Monoclinic V2ZrTi2N5 from first principles

V2ZrTi2N5 was built from Hf2ZrTi2N5 (Cm; itself made from TiN by substitution) by replacing Hf by V.

Method
Structure relaxed by PBE in the program VASP. Relaxed separately: the machine-learned potential PET-OMat-S.

Computing times, on virtual CPUs of a shared server
Method | k-points | One run
PBE (VASP) | 8×8×6 | 3.3 min on 4 CPUs
r2SCAN (VASP) | 8×8×6 | 4.9 min on 8 CPUs
PET-OMat-S | n/a | under 1 s on 1 CPU
One run is the wall time to compute the 10-atom cell from scratch, at fixed geometry with those k-points, plus any analysis of its bands, orbitals and charges, which differs between methods.

The density of states is a broadened average over interpolated bands, and can be 20% or more from the value at the Fermi level itself.

Structure
Monoclinic, Cm (No. 8), with a = 9.591 Å, b = 4.287 Å, c = 6.776 Å, β = 134.9°
N 2a (0.307, 0, 0.202), 2a (0.894, 0, 0.587), 2a (0.500, 0, 0.000), 2a (0.106, 0, 0.413), 2a (0.693, 0, 0.799)
Ti 2a (0.595, 0, 0.402), 2a (0.189, 0, 0.786)
Zr 2a (0.002, 0, 0.003)
V 2a (0.809, 0, 0.219), 2a (0.405, 0, 0.591)

Stability
At 0 K, PET-OMat-S finds it unstable, with imaginary vibration in a supercell of 80 atoms (down to 47i cm⁻¹).

Properties
Property | PBE | PET-OMat-S
Formation energy (eV/atom) | −1.395 | −1.441
Volume per atom (Å³) | 9.86 | 9.92
Bulk modulus (GPa) | n/a | 246
Density of states at E_F (states/eV per atom) | 0.62 | n/a

It has no band gap in PBE, and the states at the Fermi level are mainly V d and Ti d.